Relaxed structures: ZrO2

In ZrO2, one O atom in 20 was replaced by N, P or Cl. All runs used one cell of 30 atoms, in which the atoms and the lattice relaxed.

N substituting for O in ZrO2 (I41/amd), 1 in 20, spin-polarized, relaxed in r2SCAN:
30
Lattice="6.0165 2.022 5.3476 2.0044 -6.063 5.3476 6.0165 2.022 -5.3476" pbc="T T T"
Zr 6.021 0.072 -2.657
O 2.005 0 -0.534
O 6.015 0.084 -0.507
Zr 4.01 -0.01 -0.003
Zr 8.021 0.006 -0.003
O 4.034 -2.037 0.504
O 7.997 -2.003 0.504
O 8.022 2.022 0.514
O 4.014 -4.05 2.148
O 8.038 -3.992 2.134
O 3.994 -0.049 2.134
O 8.018 0.01 2.148
N 12.032 0.002 2.264
Zr 4.022 -2.044 2.664
Zr 8.01 -1.996 2.664
Zr 8.022 2.022 2.658
O 2.009 -2.048 3.19
O 6.016 -2.02 3.183
O 10.022 -1.992 3.19
O 10.03 2.005 3.178
O 12.033 -2.102 4.841
O 4.019 -2.009 4.831
O 8.013 -2.031 4.831
Zr 2.006 -6.053 5.344
Zr 10.027 -2.025 5.345
Zr 6.016 -2.02 5.371
O 5.992 -4.059 5.866
O 6.039 0.018 5.866
Zr 6.01 -4.112 8.039
O 8.018 -4.024 8.526

N substituting for O in ZrO2 (I41/amd), 1 in 20, spin-polarized, relaxed in r2SCAN+rVV10:
30
Lattice="6.0093 2.0194 5.3283 2.0023 -6.0558 5.3283 6.0093 2.0194 -5.3283" pbc="T T T"
Zr 6.014 0.072 -2.648
O 2.003 0 -0.529
O 6.008 0.09 -0.501
Zr 4.005 -0.01 -0.004
Zr 8.011 0.006 -0.003
O 4.033 -2.035 0.497
O 7.984 -2.001 0.497
O 8.012 2.02 0.508
O 4.011 -4.046 2.144
O 8.03 -3.986 2.13
O 3.987 -0.05 2.13
O 8.007 0.01 2.144
N 12.018 0.001 2.263
Zr 8.012 2.02 2.648
Zr 4.018 -2.043 2.655
Zr 8 -1.993 2.655
O 2.007 -2.05 3.174
O 6.009 -2.018 3.169
O 10.01 -1.986 3.174
O 10.019 2 3.162
O 12.019 -2.107 4.828
O 4.014 -2.006 4.818
O 8.004 -2.03 4.818
Zr 2.003 -6.045 5.325
Zr 10.016 -2.023 5.325
Zr 6.009 -2.018 5.353
O 5.983 -4.054 5.842
O 6.035 0.018 5.842
Zr 6.003 -4.108 8.009
O 8.008 -4.017 8.49

P substituting for O in ZrO2 (I41/amd), 1 in 20, spin-polarized, relaxed in r2SCAN:
30
Lattice="5.9859 2.0855 5.338 1.9895 -6.2387 5.338 5.9859 2.0855 -5.338" pbc="T T T"
Zr 6.016 0.395 -2.641
O 3.989 0.172 -2.186
O 8.019 0.193 -2.158
O 1.995 0.002 -0.542
O 5.998 0.277 -0.492
Zr 4.008 -0.033 -0.05
Zr 8 0.044 -0.011
O 4.052 -2.157 0.435
O 7.913 -1.993 0.435
O 7.981 2.087 0.522
O 7.923 -3.945 2.046
O 4.041 -0.205 2.046
O 8.085 0.039 2.139
Zr 4.015 -2.185 2.614
Zr 7.949 -1.964 2.614
Zr 7.981 2.087 2.62
P 11.968 0.011 2.716
O 9.932 -2.257 3.18
O 5.982 -2.075 3.16
O 5.986 1.918 3.152
O 11.953 -2.341 4.846
O 4.025 -2.092 4.809
O 7.94 -2.058 4.809
Zr 9.951 -2.108 5.327
Zr 5.982 -2.075 5.423
O 5.923 -4.228 5.895
O 6.042 0.078 5.895
O 9.865 -2.103 7.477
Zr 5.948 -4.544 8.035
Zr 7.957 -4.117 10.626

P substituting for O in ZrO2 (I41/amd), 1 in 20, spin-polarized, relaxed in r2SCAN+rVV10:
30
Lattice="5.9776 2.0832 5.3163 1.9859 -6.2291 5.3163 5.9776 2.0832 -5.3163" pbc="T T T"
Zr 6.01 0.397 -2.636
O 3.985 0.172 -2.185
O 8.01 0.202 -2.156
O 1.992 0.002 -0.536
O 5.99 0.292 -0.487
Zr 4.006 -0.038 -0.054
Zr 7.987 0.047 -0.012
O 4.051 -2.153 0.426
O 7.896 -1.989 0.426
O 7.969 2.085 0.516
O 7.9 -3.935 2.038
O 4.047 -0.207 2.038
O 8.078 0.04 2.135
Zr 4.011 -2.183 2.606
Zr 7.936 -1.959 2.606
Zr 7.969 2.085 2.61
P 11.951 0.012 2.729
O 5.976 1.915 3.132
O 9.915 -2.261 3.161
O 5.974 -2.071 3.153
O 11.935 -2.35 4.829
O 4.018 -2.087 4.796
O 7.93 -2.054 4.796
Zr 9.938 -2.106 5.304
Zr 5.974 -2.071 5.409
O 5.91 -4.218 5.867
O 6.038 0.076 5.867
O 9.847 -2.099 7.452
Zr 5.937 -4.539 7.996
Zr 7.942 -4.103 10.578

Cl substituting for O in ZrO2 (I41/amd), 1 in 20, relaxed in r2SCAN:
30
Lattice="6.0459 2.0836 5.2794 2.0104 -6.2361 5.2794 6.0459 2.0836 -5.2794" pbc="T T T"
Zr 6.05 0.393 -2.606
O 4.022 0.18 -2.156
O 8.075 0.168 -2.162
O 2.015 0.001 -0.508
O 6.047 0.154 -0.491
Zr 4.03 -0.041 -0.044
Zr 8.072 0.036 -0.02
O 4.075 -2.122 0.421
O 8.011 -2.027 0.421
O 8.061 2.085 0.483
O 8.022 -3.974 2.077
O 4.064 -0.176 2.077
O 8.159 0.034 2.118
Zr 4.015 -2.184 2.592
Zr 8.071 -1.965 2.592
Cl 12.089 0.009 2.638
Zr 8.061 2.085 2.594
O 10.057 -2.234 3.118
O 6.043 -2.075 3.149
O 6.054 1.907 3.123
O 12.085 -2.22 4.789
O 4.044 -2.107 4.756
O 8.042 -2.043 4.756
Zr 2.01 -6.192 5.236
Zr 6.043 -2.075 5.234
Zr 10.06 -2.102 5.26
O 6.028 -4.144 5.876
O 6.058 -0.005 5.876
O 9.973 -2.1 7.398
Zr 6.036 -4.542 7.953

Cl substituting for O in ZrO2 (I41/amd), 1 in 20, relaxed in r2SCAN+rVV10:
30
Lattice="6.0384 2.0808 5.2583 2.0075 -6.2265 5.2583 6.0384 2.0808 -5.2583" pbc="T T T"
Zr 6.043 0.393 -2.596
O 4.017 0.184 -2.154
O 8.066 0.172 -2.159
O 2.012 0.002 -0.501
O 6.039 0.16 -0.484
Zr 4.026 -0.042 -0.045
Zr 8.062 0.037 -0.021
O 4.074 -2.119 0.412
O 7.997 -2.023 0.412
O 8.051 2.082 0.475
O 8.007 -3.965 2.071
O 4.063 -0.178 2.071
O 8.154 0.036 2.114
Zr 4.012 -2.182 2.582
Zr 8.059 -1.96 2.582
Cl 12.074 0.01 2.645
Zr 8.051 2.082 2.584
O 10.043 -2.234 3.1
O 6.035 -2.071 3.134
O 6.046 1.9 3.105
O 4.039 -2.104 4.742
O 8.031 -2.038 4.742
O 12.07 -2.221 4.775
Zr 2.006 -6.182 5.213
Zr 6.035 -2.071 5.218
Zr 10.047 -2.099 5.238
O 6.019 -4.137 5.848
O 6.052 -0.006 5.848
O 9.954 -2.098 7.372
Zr 6.027 -4.536 7.92
